Relaxed structures: NaLiNb2O6

A uniaxial stress strained NaLiNb2O6 along [0001]. Positive strain is tensile. Indices refer to the conventional cell of the ordered crystal (R3). The atoms and the rest of the lattice relaxed, so that the only stress is the imposed one.

NaLiNb2O6 (R3), -2% uniaxial strain along [0001], relaxed in PBEsol (VASP):
{"group": "R3", "cell": {"a": 5.363, "c": 13.522}, "sites": [["Li", "3a", 0, 0, 0.7836], ["Na", "3a", 0, 0, 0.26], ["Nb", "3a", 0, 0, 0.0015], ["Nb", "3a", 0, 0, 0.4981], ["O", "9b", 0.0624, 0.3368, 0.0679], ["O", "9b", 0.0929, 0.7493, 0.5656]]}

NaLiNb2O6 (R3), -1% uniaxial strain along [0001], relaxed in PBEsol (VASP):
{"group": "R3", "cell": {"a": 5.349, "c": 13.66}, "sites": [["Li", "3a", 0, 0, 0.7848], ["Na", "3a", 0, 0, 0.2611], ["Nb", "3a", 0, 0, 0.0015], ["Nb", "3a", 0, 0, 0.4979], ["O", "9b", 0.0622, 0.3368, 0.0676], ["O", "9b", 0.0935, 0.7499, 0.5652]]}

NaLiNb2O6 (R3), +1% uniaxial strain along [0001], relaxed in PBEsol (VASP):
{"group": "R3", "cell": {"a": 5.322, "c": 13.936}, "sites": [["Li", "3a", 0, 0, 0.213], ["Na", "3a", 0, 0, 0.7365], ["Nb", "3a", 0, 0, 0.5023], ["Nb", "3a", 0, 0, 0.9985], ["O", "9b", 0.0035, 0.3952, 0.2665], ["O", "9b", 0.0103, 0.5824, 0.7689]]}

NaLiNb2O6 (R3), +2% uniaxial strain along [0001], relaxed in PBEsol (VASP):
{"group": "R3", "cell": {"a": 5.309, "c": 14.074}, "sites": [["Li", "3a", 0, 0, 0.2119], ["Na", "3a", 0, 0, 0.7353], ["Nb", "3a", 0, 0, 0.5023], ["Nb", "3a", 0, 0, 0.9985], ["O", "9b", 0.0035, 0.395, 0.2669], ["O", "9b", 0.0102, 0.5819, 0.7692]]}

NaLiNb2O6 (R3), +2% uniaxial strain along [0001], other dimensions held, relaxed in PBEsol (VASP):
{"group": "R3", "cell": {"a": 5.335, "c": 14.074}, "sites": [["Li", "3a", 0, 0, 0.789], ["Na", "3a", 0, 0, 0.2642], ["Nb", "3a", 0, 0, 0.0016], ["Nb", "3a", 0, 0, 0.4978], ["O", "9b", 0.0653, 0.3365, 0.0664], ["O", "9b", 0.0966, 0.7533, 0.5639]]}
